Monoclinic SrPb2C3O9 from first principles

This crystal was derived from BaCO3 (R32) by replacing Ba by Pb, then replacing 33.3% of the Pb by Sr in an ordered pattern.

The geometry is from r2SCAN (VASP, 520 eV cutoff) under symmetry constraints. Values from the hybrid HSE06 (VASP) and PBEsol (VASP) follow a separate relaxation.

Computing times, on virtual CPUs of a shared Intel Xeon server
Method | k-points | One run
r2SCAN (VASP) | 6×4×6 | not given
r2SCAN (GPAW) | 6×4×6 | 14 min on 8 CPUs
PBEsol (VASP) | 6×4×6 | not given
HLE17 (VASP) | 6×4×6 | not given
mBJ (VASP) | 6×4×6 | not given
HSE06 (VASP) | 3×2×3 | not given
RS-DDH (VASP) | 3×2×3 | not given
One run is the wall time to compute the 15-atom cell from scratch, at fixed geometry with those k-points, plus any analysis of its bands, orbitals and charges, which differs between methods. One run of RS-DDH (VASP) leaves out the run for its permittivity. Semilocal runs correct the energies, forces and stresses of HSE06 (VASP) for a coarse k-mesh, and a single run's time leaves them out.

A machine-learned potential finds that this structure, once disturbed, distorts and gains at least 10 meV per atom. Spin-orbit coupling is left out of the properties listed below, though the crystal holds Pb. The formation energy's elemental references include diamond-cubic C. The HSE06 k-mesh is coarse, which can put its gap about 0.1 eV off.

Band gap (eV): r2SCAN gives 4.31, HSE06 gives 5.04, PBEsol gives 3.74
Formation energy (eV/atom): r2SCAN gives −1.806, HSE06 gives −1.727, PBEsol gives −1.733
Volume per atom (Å³): r2SCAN gives 14.29, HSE06 gives 14.84, PBEsol gives 14.23
Harmonic-mean electron mass (m_e): r2SCAN gives 1.153, PBEsol gives 1.184

In r2SCAN the gap is indirect; the valence edge is mainly O p; the conduction edge is mainly Pb p.

At 0 K, the machine-learned potential MACE-MPA-0 finds it unstable, with imaginary vibration at the zone centre (down to 32i cm⁻¹).

The crystal is monoclinic, C2 (No. 5), with a = 13.150 Å, b = 5.102 Å, c = 6.638 Å, β = 105.7°. Its sites are C 4c (0.1849, 0.532, 0.152), 2b (0, 0.936, 1/2); O 4c (0.2481, 0.449, 0.326), 4c (0.1311, 0.372, 0.014), 4c (0.4940, 0.306, 0.330), 4c (0.1762, 0.781, 0.116), 2b (0, 0.190, 1/2); Sr 2a (0, 0.016, 0); Pb 4c (0.1621, 0.490, 0.660).